Relaxed structures: HfPtCu2

In HfPtCu2, every Hf atom was replaced by Ti, Zr or Nb. Each began in the structure of HfPtCu2, and the atoms and the lattice relaxed within its symmetry.

HfPtCu2 (P4/mmm), relaxed in BLYP (VASP):
{"group": "P4/mmm", "cell": {"a": 3.901, "c": 4.295}, "sites": [["Cu", "2e", 0, 0.5, 0.5], ["Hf", "1a", 0, 0, 0], ["Pt", "1c", 0.5, 0.5, 0]]}

HfPtCu2 (P4/mmm), relaxed in OFR2 (VASP):
{"group": "P4/mmm", "cell": {"a": 3.817, "c": 4.054}, "sites": [["Cu", "2e", 0, 0.5, 0.5], ["Hf", "1a", 0, 0, 0], ["Pt", "1c", 0.5, 0.5, 0]]}

HfPtCu2 (P4/mmm), relaxed in SCAN (GPAW):
{"group": "P4/mmm", "cell": {"a": 3.803, "c": 4.066}, "sites": [["Cu", "2e", 0, 0.5, 0.5], ["Hf", "1a", 0, 0, 0], ["Pt", "1c", 0.5, 0.5, 0]]}

TiPtCu2 (P4/mmm), relaxed in BLYP (VASP):
{"group": "P4/mmm", "cell": {"a": 3.769, "c": 4.191}, "sites": [["Cu", "2e", 0, 0.5, 0.5], ["Pt", "1c", 0.5, 0.5, 0], ["Ti", "1a", 0, 0, 0]]}

TiPtCu2 (P4/mmm), relaxed in OFR2 (VASP):
{"group": "P4/mmm", "cell": {"a": 3.693, "c": 3.956}, "sites": [["Cu", "2e", 0, 0.5, 0.5], ["Pt", "1c", 0.5, 0.5, 0], ["Ti", "1a", 0, 0, 0]]}

TiPtCu2 (P4/mmm), relaxed in SCAN (GPAW):
{"group": "P4/mmm", "cell": {"a": 3.685, "c": 3.954}, "sites": [["Cu", "2e", 0, 0.5, 0.5], ["Pt", "1c", 0.5, 0.5, 0], ["Ti", "1a", 0, 0, 0]]}

ZrPtCu2 (P4/mmm), unstable to distortion according to a learned potential, relaxed in PBEsol (our DFT code):
{"group": "P4/mmm", "cell": {"a": 3.837, "c": 4.071}, "sites": [["Cu", "2e", 0, 0.5, 0.5], ["Pt", "1c", 0.5, 0.5, 0], ["Zr", "1a", 0, 0, 0]]}

ZrPtCu2 (P4/mmm), unstable to distortion according to a learned potential, relaxed in BLYP (VASP):
{"group": "P4/mmm", "cell": {"a": 3.92, "c": 4.339}, "sites": [["Cu", "2e", 0, 0.5, 0.5], ["Pt", "1c", 0.5, 0.5, 0], ["Zr", "1a", 0, 0, 0]]}

ZrPtCu2 (P4/mmm), unstable to distortion according to a learned potential, relaxed in OFR2 (VASP):
{"group": "P4/mmm", "cell": {"a": 3.843, "c": 4.084}, "sites": [["Cu", "2e", 0, 0.5, 0.5], ["Pt", "1c", 0.5, 0.5, 0], ["Zr", "1a", 0, 0, 0]]}

ZrPtCu2 (P4/mmm), unstable to distortion according to a learned potential, relaxed in SCAN (GPAW):
{"group": "P4/mmm", "cell": {"a": 3.83, "c": 4.1}, "sites": [["Cu", "2e", 0, 0.5, 0.5], ["Pt", "1c", 0.5, 0.5, 0], ["Zr", "1a", 0, 0, 0]]}

ZrPtCu2 (P4/mmm), unstable to distortion according to a learned potential, relaxed in HSE06 (our DFT code):
{"group": "P4/mmm", "cell": {"a": 3.825, "c": 4.258}, "sites": [["Cu", "2e", 0, 0.5, 0.5], ["Pt", "1c", 0.5, 0.5, 0], ["Zr", "1a", 0, 0, 0]]}

NbPtCu2 (P4/mmm), unstable to distortion according to a learned potential, relaxed in BLYP (VASP):
{"group": "P4/mmm", "cell": {"a": 3.837, "c": 4.28}, "sites": [["Cu", "2e", 0, 0.5, 0.5], ["Nb", "1a", 0, 0, 0], ["Pt", "1c", 0.5, 0.5, 0]]}

NbPtCu2 (P4/mmm), unstable to distortion according to a learned potential, relaxed in OFR2 (VASP):
{"group": "P4/mmm", "cell": {"a": 3.749, "c": 4.039}, "sites": [["Cu", "2e", 0, 0.5, 0.5], ["Nb", "1a", 0, 0, 0], ["Pt", "1c", 0.5, 0.5, 0]]}

NbPtCu2 (P4/mmm), unstable to distortion according to a learned potential, relaxed in SCAN (GPAW):
{"group": "P4/mmm", "cell": {"a": 3.729, "c": 4.065}, "sites": [["Cu", "2e", 0, 0.5, 0.5], ["Nb", "1a", 0, 0, 0], ["Pt", "1c", 0.5, 0.5, 0]]}

NbPtCu2 (P4/mmm), unstable to distortion according to a learned potential, relaxed in HSE06 (our DFT code):
{"group": "P4/mmm", "cell": {"a": 3.731, "c": 4.189}, "sites": [["Cu", "2e", 0, 0.5, 0.5], ["Nb", "1a", 0, 0, 0], ["Pt", "1c", 0.5, 0.5, 0]]}

TiPtCu2 (P4/mmm), held on the lattice of HfPtCu2, spin-polarized, relaxed in r2SCAN (our DFT code):
{"group": "P4/mmm", "cell": {"a": 3.838, "c": 4.085}, "sites": [["Cu", "2e", 0, 0.5, 0.5], ["Pt", "1c", 0.5, 0.5, 0], ["Ti", "1a", 0, 0, 0]]}

TiPtCu2 (P4/mmm), held on the lattice of HfPtCu2, spin-polarized, relaxed in PBEsol (our DFT code):
{"group": "P4/mmm", "cell": {"a": 3.826, "c": 4.039}, "sites": [["Cu", "2e", 0, 0.5, 0.5], ["Pt", "1c", 0.5, 0.5, 0], ["Ti", "1a", 0, 0, 0]]}

TiPtCu2 (P4/mmm), held on the lattice of HfPtCu2, spin-polarized, relaxed in BLYP (VASP):
{"group": "P4/mmm", "cell": {"a": 3.901, "c": 4.295}, "sites": [["Cu", "2e", 0, 0.5, 0.5], ["Pt", "1c", 0.5, 0.5, 0], ["Ti", "1a", 0, 0, 0]]}

TiPtCu2 (P4/mmm), held on the lattice of HfPtCu2, spin-polarized, relaxed in OFR2 (VASP):
{"group": "P4/mmm", "cell": {"a": 3.817, "c": 4.054}, "sites": [["Cu", "2e", 0, 0.5, 0.5], ["Pt", "1c", 0.5, 0.5, 0], ["Ti", "1a", 0, 0, 0]]}

TiPtCu2 (P4/mmm), held on the lattice of HfPtCu2, spin-polarized, relaxed in SCAN (GPAW):
{"group": "P4/mmm", "cell": {"a": 3.803, "c": 4.066}, "sites": [["Cu", "2e", 0, 0.5, 0.5], ["Pt", "1c", 0.5, 0.5, 0], ["Ti", "1a", 0, 0, 0]]}

TiPtCu2 (P4/mmm), held on the lattice of HfPtCu2, spin-polarized, relaxed in HSE06 (our DFT code):
{"group": "P4/mmm", "cell": {"a": 3.827, "c": 4.203}, "sites": [["Cu", "2e", 0, 0.5, 0.5], ["Pt", "1c", 0.5, 0.5, 0], ["Ti", "1a", 0, 0, 0]]}
